Relaxed structures: AgCrS2

One point defect at a time was put into strained AgCrS2: S vacancy (6-fold site); Ag vacancy; S-on-Ag antisite. The perfect cell has 28 atoms. Its lattice was held, and the atoms relaxed.

AgCrS2 (R3m), under -2% of biaxial strain in the (0001) plane, spin-polarized, relaxed in PBEsol:
{"group": "R3m", "cell": {"a": 3.406, "c": 20.32}, "sites": [["Ag", "3a", 0, 0, 0.1546], ["Cr", "3a", 0, 0, 0.0008], ["S", "3a", 0, 0, 0.272], ["S", "3a", 0, 0, 0.7341]]}

A neutral S vacancy (6-fold site) in AgCrS2 (R3m), under -2% of biaxial strain in the (0001) plane, 28-atom cell, spin-polarized, relaxed in PBEsol:
{"group": "R3", "cell": {"a": 9.012, "c": 20.32}, "sites": [["Ag", "3a", 0, 0, 0.2973], ["Ag", "9b", 0.0396, 0.8454, 0.9549], ["Ag", "9b", 0.1597, 0.4475, 0.3003], ["Cr", "3a", 0, 0, 0.1442], ["Cr", "9b", 0.0504, 0.8065, 0.811], ["Cr", "9b", 0.1445, 0.4271, 0.144], ["S", "3a", 0, 0, 0.4148], ["S", "9b", 0.0459, 0.8108, 0.0801], ["S", "9b", 0.0508, 0.8105, 0.5445], ["S", "9b", 0.1402, 0.4264, 0.8794], ["S", "9b", 0.1453, 0.4307, 0.4181]]}

A neutral Ag vacancy in AgCrS2 (R3m), under -2% of biaxial strain in the (0001) plane, 28-atom cell, spin-polarized, relaxed in PBEsol:
{"group": "R3", "cell": {"a": 9.012, "c": 20.32}, "sites": [["Ag", "9b", 0.055, 0.8326, 0.8221], ["Ag", "9b", 0.1125, 0.4191, 0.1542], ["Cr", "3a", 0, 0, 0.0045], ["Cr", "9b", 0.0508, 0.8097, 0.6663], ["Cr", "9b", 0.1458, 0.4365, 0.0012], ["S", "3a", 0, 0, 0.2697], ["S", "3a", 0, 0, 0.7301], ["S", "9b", 0.0449, 0.8047, 0.4021], ["S", "9b", 0.0509, 0.8129, 0.9399], ["S", "9b", 0.1431, 0.4271, 0.7336], ["S", "9b", 0.1431, 0.427, 0.2709]]}

A neutral S-on-Ag antisite in AgCrS2 (R3m), under -2% of biaxial strain in the (0001) plane, 28-atom cell, spin-polarized, relaxed in PBEsol:
{"group": "R3", "cell": {"a": 9.012, "c": 20.32}, "sites": [["Ag", "9b", 0.0519, 0.8301, 0.8191], ["Ag", "9b", 0.1439, 0.3372, 0.1577], ["Cr", "3a", 0, 0, 0.9991], ["Cr", "9b", 0.0424, 0.8034, 0.6628], ["Cr", "9b", 0.1346, 0.4216, 0.0039], ["S", "3a", 0, 0, 0.1835], ["S", "3a", 0, 0, 0.2827], ["S", "3a", 0, 0, 0.7275], ["S", "9b", 0.0472, 0.8068, 0.4011], ["S", "9b", 0.0547, 0.8138, 0.9367], ["S", "9b", 0.139, 0.4264, 0.2689], ["S", "9b", 0.1504, 0.4264, 0.7288]]}
